Relaxed structures: LuVO4

Films of LuVO4 with (110) faces were cut to different thicknesses. Each has the bulk's composition, and bare surfaces. The in-plane lattice was held at the bulk's, and all atoms relaxed.

LuVO4 (I41/amd), relaxed in PBEsol (VASP):
{"group": "I4_1/amd", "origin": 2, "cell": {"a": 6.966, "c": 6.157}, "sites": [["Lu", "4b", 0, 0.25, 0.375], ["O", "16h", 0, 0.062, 0.697], ["V", "4a", 0, 0.25, 0.875]]}

The (110) surface of LuVO4 (I41/amd), 4.9 Å film, relaxed in PBEsol (VASP):
12
Lattice="5.8084 -0.0001 0 -2.545 5.2212 0 0 0 17.3151" pbc="T T F"
O 4.478 1.153 6.429
O -1.215 4.068 6.429
V -1.273 2.611 7.283
Lu 2.904 0 7.59
O 3.095 2.25 8.236
O 0.169 2.972 8.236
O 1.441 0.361 9.08
O 1.822 4.86 9.08
Lu 1.632 2.611 9.725
V 0 0 10.032
O 0.058 1.457 10.886
O 3.206 3.764 10.886

The (110) surface of LuVO4 (I41/amd), 7.4 Å film, relaxed in PBEsol (VASP):
18
Lattice="5.8084 -0.0001 0 -2.545 5.2212 0 0 0 19.7778" pbc="T T F"
O 4.469 1.143 6.458
O -1.206 4.078 6.458
V -1.273 2.611 7.319
Lu 2.904 0 7.546
O 3.12 2.254 8.291
O 0.144 2.967 8.291
O 1.376 0.431 8.98
O 1.887 4.79 8.98
V 0 0 9.889
Lu 1.632 2.611 9.889
O -0.216 1.426 10.798
O 3.479 3.795 10.798
O 2.604 1.429 11.487
O 0.659 3.792 11.487
Lu -1.273 2.611 12.232
V 2.904 0 12.458
O 4.194 0.703 13.319
O -0.931 4.518 13.319

The (110) surface of LuVO4 (I41/amd), 9.9 Å film, relaxed in PBEsol (VASP):
24
Lattice="5.8084 -0.0001 0 -2.545 5.2212 0 0 0 22.2406" pbc="T T F"
O 4.465 1.141 6.448
O -1.202 4.08 6.448
V -1.273 2.611 7.303
Lu 2.904 0 7.557
O 3.118 2.261 8.274
O 0.146 2.96 8.274
O 1.386 0.435 8.998
O 1.877 4.786 8.998
Lu 1.632 2.611 9.841
V 0 0 9.913
O -0.202 1.408 10.84
O 3.466 3.813 10.84
O 2.702 1.408 11.4
O 0.561 3.813 11.4
V 2.904 0 12.327
Lu -1.273 2.611 12.4
O 4.29 0.435 13.242
O -1.027 4.786 13.242
O 0.213 2.261 13.967
O 3.05 2.96 13.967
Lu 0 0 14.684
V 1.632 2.611 14.938
O 1.561 1.141 15.792
O 1.702 4.08 15.792
